Orthorhombic PbGe4Se5 from first principles

PbGe4Se5 was built from SnGe4Se5 (Immm; itself made from GeSe by substitution) by replacing Sn by Pb.

The geometry is from r2SCAN (VASP, 500 eV cutoff) under symmetry constraints. Single-point runs followed with the hybrid HSE06 (VASP). Values from PBEsol (VASP) and the machine-learned potential SevenNet-l3i5 follow a separate relaxation.

Computing times, on virtual CPUs of a shared Intel Xeon server
Method | k-points | One run
r2SCAN (VASP) | 8×8×8 | not given
r2SCAN (GPAW) | 8×8×8 | 17 min on 8 CPUs
PBEsol (VASP) | 8×8×8 | not given
OFR2 (VASP) | 8×8×8 | not given
HSE06 (VASP) | 4×4×4 | not given
SevenNet-l3i5 | n/a | under 1 s on 1 CPU
One run is the wall time to compute the 10-atom cell from scratch, at fixed geometry with those k-points, plus any analysis of its bands, orbitals and charges, which differs between methods. Semilocal runs correct the energies, forces and stresses of HSE06 (VASP) for a coarse k-mesh, and a single run's time leaves them out.

A machine-learned potential finds that this structure, once disturbed, distorts and gains at least 26 meV per atom. Spin-orbit coupling is left out of the properties listed below, though the crystal holds Pb. The HSE06 k-mesh is coarse, which can put its gap about 0.1 eV off.

Property | Method and value
Band gap (eV) | r2SCAN gives 0.06, HSE06 gives 0.25, PBEsol gives 0.00
Formation energy (eV/atom) | r2SCAN gives −0.218, PBEsol gives −0.270, SevenNet-l3i5 gives −0.260
Volume per atom (Å³) | r2SCAN gives 23.75, PBEsol gives 22.97, SevenNet-l3i5 gives 24.38

The r2SCAN gap is so narrow that the bands may be crossed or inverted.

At 0 K, SevenNet-l3i5 finds it unstable, with imaginary vibration at the zone centre (down to 91i cm⁻¹).

The crystal is orthorhombic (Immm). Its primitive cell in fractional coordinates:
a, b, c = 4.036, 5.762, 10.802 Å; α, β, γ = 105.47°, 100.77°, 90°
Ge 0.3963 0.3963 0.7926
Ge 0.798 0.798 0.5959
Ge 0.202 0.202 0.4041
Ge 0.6037 0.6037 0.2074
Se 0 0.5 0
Se 0.3886 0.8886 0.7772
Se 0.8032 0.3032 0.6065
Se 0.1968 0.6968 0.3935
Se 0.6114 0.1114 0.2228
Pb 0 0 0

Ge has 6 Se at 2.74 to 2.93 Å; Pb has 6 Se at 2.88 to 3.04 Å.